Crystal record: Al3SbSeS2 (Cm)

Al3SbSeS2 was modelled from Tl3AsSe3 (R3m) by replacing 66.7% of the Se by S in an ordered pattern, then replacing Tl by Al, then replacing As by Sb.

How was it computed?
The geometry is from r2SCAN+rVV10 (VASP, 450 eV cutoff) under symmetry constraints. Values from rev-vdW-DF2 (VASP) follow a separate relaxation.

Computing times, on virtual CPUs of a shared Intel Xeon server
Method | k-points | One run
r2SCAN+rVV10 (VASP) | 8×8×9 | 3.4 min on 4 CPUs
rev-vdW-DF2 (VASP) | 8×8×9 | 2.4 min on 1 CPU
r2SCAN+rVV10 (VASP, second run) | 8×8×9 | 6.7 min on 1 CPU
HSE06 (VASP) | 5×5×5 | 4.5 min on 16 CPUs
One run is the wall time to compute the 7-atom cell from scratch, at fixed geometry with those k-points, plus any analysis of its bands, orbitals and charges, which differs between methods.

A machine-learned potential finds that this structure, once disturbed, distorts and gains at least 122 meV per atom. The formation energy's elemental references include the S8 molecule. The density of states is a broadened average over interpolated bands, and can be 20% or more from the value at the Fermi level itself.

Where are the atoms?
Monoclinic, Cm (No. 8), with a = 6.524 Å, b = 10.348 Å, c = 5.494 Å, β = 124.5°
Sb 2a (0.988, 0, 0.616)
S 4b (0.316, 0.1772, 0.267)
Se 2a (0.680, 0, 0.968)
Al 4b (0.102, 0.2616, 0.771), 2a (0.496, 0, 0.250)

What does the calculation predict?
Method | Formation energy (eV/atom) | Volume per atom (Å³) | Density of states at E_F (states/eV per atom)
r2SCAN+rVV10 | −0.382 | 21.83 | 0.33
rev-vdW-DF2 | −0.390 | 21.82 | 0.41

It has no band gap in r2SCAN+rVV10. Local-orbital LDA in the program CP2K has no result, as its relaxation didn't settle in 14 steps.